Orthorhombic HgSnBiP from first principles

HgSnBiP was built from ZnSnAs2 (I-42d) by replacing Zn by Hg, then replacing 50% of the As by Bi in an ordered pattern, then replacing As by P.

The geometry is from r2SCAN (500 eV cutoff) under symmetry constraints. Values from PBEsol, the machine-learned potential PET-OMat-S and the hybrid HISS follow a separate relaxation.

Computing times, on virtual CPUs of a shared AMD EPYC server
Method | k-points | One run
r2SCAN | 8×8×8 | 2.5 min on 2 CPUs
PBEsol | 8×8×8 | 3.2 min on 1 CPU
HSE06 | 7×7×7 | 95 s on 12 CPUs
HISS | 7×7×7 | 2 min on 12 CPUs
PET-OMat-S | n/a | under 1 s on 1 CPU
One run is the wall time to compute the 8-atom cell from scratch, at fixed geometry with those k-points, plus any analysis of its bands, orbitals and charges, which differs between methods.

The formation energy's elemental references include orthorhombic P. HISS tends to make a metal's bands too wide and its moments too large, so a GGA is often nearer to measurement. HISS is a doubly range-separated hybrid on PBE, with exact exchange only at middle range. The density of states is a broadened average over interpolated bands, and can be 20% or more from the value at the Fermi level itself. A review of the runs doubts the density of states, as the average over energy may be far from the value at the Fermi level itself, and can even change the other way.

data_HgSnBiP
_symmetry_space_group_name_H-M 'I212121'
_symmetry_Int_Tables_number 24
_cell_length_a 6.086
_cell_length_b 6.349
_cell_length_c 12.88
_cell_angle_alpha 90
_cell_angle_beta 90
_cell_angle_gamma 90
loop_
_atom_site_label
_atom_site_fract_x
_atom_site_fract_y
_atom_site_fract_z
Hg1 0 0.25 0.5853
P1 0.25 0.477 0
Bi1 0.2904 0 0.25
Sn1 0 0.25 0.1213

Property | Method and value
Formation energy (eV/atom) | r2SCAN gives 0.110, PBEsol gives 0.118, PET-OMat-S gives 0.128
Volume per atom (Å³) | r2SCAN gives 31.11, PBEsol gives 30.38, PET-OMat-S gives 32.48, HISS gives 30.38
Bulk modulus (GPa) | PBEsol gives 42, PET-OMat-S gives 39
Density of states at E_F (states/eV per atom) | r2SCAN gives 0.12, PBEsol gives 0.20
Shear modulus (GPa) | PBEsol gives 10, PET-OMat-S gives 12
Debye temperature from elasticity (K) | PBEsol gives 126, PET-OMat-S gives 137

It has no band gap in r2SCAN.

At 0 K, r2SCAN finds no imaginary vibration at the zone centre, though PET-OMat-S finds a vibration that is very soft or unstable. In r2SCAN it is unstable against its elements.